Monoclinic Ag2PbGeS4 from first principles

This crystal was built from Na2PbGeS4 (C2/m; itself made from NaInS2 by substitution) by replacing Na by Ag.

Structure relaxed by PBE in the program VASP. Relaxed separately: the machine-learned potential PET-OMat-S.

Computing times, on virtual CPUs of a shared server
Method | k-points | One run
PBE (VASP) | 10×10×6 | 4 min on 4 CPUs
LAK (VASP) | 10×10×6 | 4.9 min on 12 CPUs
PET-OMat-S | n/a | under 1 s on 1 CPU
One run is the wall time to compute the 8-atom cell from scratch, at fixed geometry with those k-points, plus any analysis of its bands, orbitals and charges, which differs between methods.

A machine-learned potential finds that this structure, once disturbed, distorts and gains at least 85 meV per atom. The density of states is a broadened average over interpolated bands, and can be 20% or more from the value at the Fermi level itself. The formation energy's elemental references include the S8 molecule.

data_Ag2PbGeS4
_symmetry_space_group_name_H-M 'C2/m'
_symmetry_Int_Tables_number 12
_cell_length_a 12.688
_cell_length_b 3.85
_cell_length_c 6.772
_cell_angle_alpha 90
_cell_angle_beta 100.44
_cell_angle_gamma 90
loop_
_atom_site_label
_atom_site_fract_x
_atom_site_fract_y
_atom_site_fract_z
Ag1 0.244 0 0.7516
S1 0.1315 0 0.3535
S2 0.3781 0 0.1065
Ge1 0 0 0
Pb1 0 0.5 0.5

Property | PBE | PET-OMat-S
Formation energy (eV/atom) | −0.153 | −0.158
Volume per atom (Å³) | 20.33 | 20.33
Bulk modulus (GPa) | n/a | 66
Density of states at E_F (states/eV per atom) | 0.32 | n/a

It has no band gap in PBE, and the states at the Fermi level are mainly S p and Ag d.

At 0 K, PET-OMat-S finds it unstable, with imaginary vibration at the zone centre (down to 77i cm⁻¹).